Relaxed structures: Hf6NiGa2

In Hf6NiGa2, every Ga atom was replaced by Al, Ge or Sb. Each began in the structure of Hf6NiGa2, and the atoms and the lattice relaxed within its symmetry.

Hf6NiGa2 (P-62m), relaxed in BEEF-vdW (VASP):
{"group": "P-62m", "cell": {"a": 7.764, "c": 3.35}, "sites": [["Ga", "2d", "1/3", "2/3", 0.5], ["Hf", "3f", 0, 0.4008, 0], ["Hf", "3g", 0, 0.7448, 0.5], ["Ni", "1a", 0, 0, 0]]}

Hf6NiGa2 (P-62m), relaxed in HSE12s (our DFT code):
{"group": "P-62m", "cell": {"a": 7.762, "c": 3.362}, "sites": [["Ga", "2d", "1/3", "2/3", 0.5], ["Hf", "3f", 0, 0.4027, 0], ["Hf", "3g", 0, 0.7495, 0.5], ["Ni", "1a", 0, 0, 0]]}

Hf6NiGa2 (P-62m), relaxed in HSE06 (our DFT code):
{"group": "P-62m", "cell": {"a": 7.754, "c": 3.357}, "sites": [["Ga", "2d", "1/3", "2/3", 0.5], ["Hf", "3f", 0, 0.4022, 0], ["Hf", "3g", 0, 0.7486, 0.5], ["Ni", "1a", 0, 0, 0]]}

Hf6NiAl2 (P-62m), relaxed in r2SCAN (our DFT code):
{"group": "P-62m", "cell": {"a": 7.81, "c": 3.316}, "sites": [["Al", "2d", "1/3", "2/3", 0.5], ["Hf", "3f", 0, 0.3996, 0], ["Hf", "3g", 0, 0.7462, 0.5], ["Ni", "1a", 0, 0, 0]]}

Hf6NiAl2 (P-62m), relaxed in PBEsol (our DFT code):
{"group": "P-62m", "cell": {"a": 7.761, "c": 3.277}, "sites": [["Al", "2d", "1/3", "2/3", 0.5], ["Hf", "3f", 0, 0.3983, 0], ["Hf", "3g", 0, 0.7441, 0.5], ["Ni", "1a", 0, 0, 0]]}

Hf6NiAl2 (P-62m), relaxed in BEEF-vdW (VASP):
{"group": "P-62m", "cell": {"a": 7.844, "c": 3.317}, "sites": [["Al", "2d", "1/3", "2/3", 0.5], ["Hf", "3f", 0, 0.3987, 0], ["Hf", "3g", 0, 0.7431, 0.5], ["Ni", "1a", 0, 0, 0]]}

Hf6NiAl2 (P-62m), relaxed in HSE12s (our DFT code):
{"group": "P-62m", "cell": {"a": 7.844, "c": 3.33}, "sites": [["Al", "2d", "1/3", "2/3", 0.5], ["Hf", "3f", 0, 0.4011, 0], ["Hf", "3g", 0, 0.7479, 0.5], ["Ni", "1a", 0, 0, 0]]}

Hf6NiAl2 (P-62m), relaxed in HSE06 (our DFT code):
{"group": "P-62m", "cell": {"a": 7.839, "c": 3.324}, "sites": [["Al", "2d", "1/3", "2/3", 0.5], ["Hf", "3f", 0, 0.4005, 0], ["Hf", "3g", 0, 0.747, 0.5], ["Ni", "1a", 0, 0, 0]]}

Hf6NiGe2 (P-62m), relaxed in PBEsol (our DFT code):
{"group": "P-62m", "cell": {"a": 7.441, "c": 3.472}, "sites": [["Ge", "2d", "1/3", "2/3", 0.5], ["Hf", "3f", 0, 0.4065, 0], ["Hf", "3g", 0, 0.7484, 0.5], ["Ni", "1a", 0, 0, 0]]}

Hf6NiGe2 (P-62m), relaxed in BEEF-vdW (VASP):
{"group": "P-62m", "cell": {"a": 7.535, "c": 3.51}, "sites": [["Ge", "2d", "1/3", "2/3", 0.5], ["Hf", "3f", 0, 0.4058, 0], ["Hf", "3g", 0, 0.7481, 0.5], ["Ni", "1a", 0, 0, 0]]}

Hf6NiGe2 (P-62m), relaxed in HSE12s (our DFT code):
{"group": "P-62m", "cell": {"a": 7.523, "c": 3.513}, "sites": [["Ge", "2d", "1/3", "2/3", 0.5], ["Hf", "3f", 0, 0.4072, 0], ["Hf", "3g", 0, 0.7514, 0.5], ["Ni", "1a", 0, 0, 0]]}

Hf6NiGe2 (P-62m), relaxed in HSE06 (our DFT code):
{"group": "P-62m", "cell": {"a": 7.518, "c": 3.509}, "sites": [["Ge", "2d", "1/3", "2/3", 0.5], ["Hf", "3f", 0, 0.4067, 0], ["Hf", "3g", 0, 0.7508, 0.5], ["Ni", "1a", 0, 0, 0]]}

Hf6NiSb2 (P-62m), relaxed in r2SCAN (our DFT code):
{"group": "P-62m", "cell": {"a": 7.668, "c": 3.621}, "sites": [["Hf", "3f", 0, 0.3989, 0], ["Hf", "3g", 0, 0.7606, 0.5], ["Ni", "1a", 0, 0, 0], ["Sb", "2d", "1/3", "2/3", 0.5]]}

Hf6NiSb2 (P-62m), relaxed in BEEF-vdW (VASP):
{"group": "P-62m", "cell": {"a": 7.722, "c": 3.615}, "sites": [["Hf", "3f", 0, 0.398, 0], ["Hf", "3g", 0, 0.7588, 0.5], ["Ni", "1a", 0, 0, 0], ["Sb", "2d", "1/3", "2/3", 0.5]]}

Hf6NiSb2 (P-62m), relaxed in HSE12s (our DFT code):
{"group": "P-62m", "cell": {"a": 7.695, "c": 3.61}, "sites": [["Hf", "3f", 0, 0.4005, 0], ["Hf", "3g", 0, 0.7607, 0.5], ["Ni", "1a", 0, 0, 0], ["Sb", "2d", "1/3", "2/3", 0.5]]}

Hf6NiSb2 (P-62m), relaxed in HSE06 (our DFT code):
{"group": "P-62m", "cell": {"a": 7.691, "c": 3.609}, "sites": [["Hf", "3f", 0, 0.3999, 0], ["Hf", "3g", 0, 0.7605, 0.5], ["Ni", "1a", 0, 0, 0], ["Sb", "2d", "1/3", "2/3", 0.5]]}

Hf6NiSb2 (P-62m), held on the lattice of Hf6NiGa2, relaxed in r2SCAN (our DFT code):
{"group": "P-62m", "cell": {"a": 7.71, "c": 3.351}, "sites": [["Hf", "3f", 0, 0.3982, 0], ["Hf", "3g", 0, 0.7547, 0.5], ["Ni", "1a", 0, 0, 0], ["Sb", "2d", "1/3", "2/3", 0.5]]}

Hf6NiSb2 (P-62m), held on the lattice of Hf6NiGa2, relaxed in PBEsol (our DFT code):
{"group": "P-62m", "cell": {"a": 7.66, "c": 3.309}, "sites": [["Hf", "3f", 0, 0.3966, 0], ["Hf", "3g", 0, 0.7533, 0.5], ["Ni", "1a", 0, 0, 0], ["Sb", "2d", "1/3", "2/3", 0.5]]}

Hf6NiSb2 (P-62m), held on the lattice of Hf6NiGa2, relaxed in BEEF-vdW (VASP):
{"group": "P-62m", "cell": {"a": 7.764, "c": 3.35}, "sites": [["Hf", "3f", 0, 0.3967, 0], ["Hf", "3g", 0, 0.7531, 0.5], ["Ni", "1a", 0, 0, 0], ["Sb", "2d", "1/3", "2/3", 0.5]]}

Hf6NiSb2 (P-62m), held on the lattice of Hf6NiGa2, relaxed in HSE12s (our DFT code):
{"group": "P-62m", "cell": {"a": 7.762, "c": 3.362}, "sites": [["Hf", "3f", 0, 0.4002, 0], ["Hf", "3g", 0, 0.7557, 0.5], ["Ni", "1a", 0, 0, 0], ["Sb", "2d", "1/3", "2/3", 0.5]]}

Hf6NiSb2 (P-62m), held on the lattice of Hf6NiGa2, relaxed in HSE06 (our DFT code):
{"group": "P-62m", "cell": {"a": 7.754, "c": 3.357}, "sites": [["Hf", "3f", 0, 0.3996, 0], ["Hf", "3g", 0, 0.7552, 0.5], ["Ni", "1a", 0, 0, 0], ["Sb", "2d", "1/3", "2/3", 0.5]]}
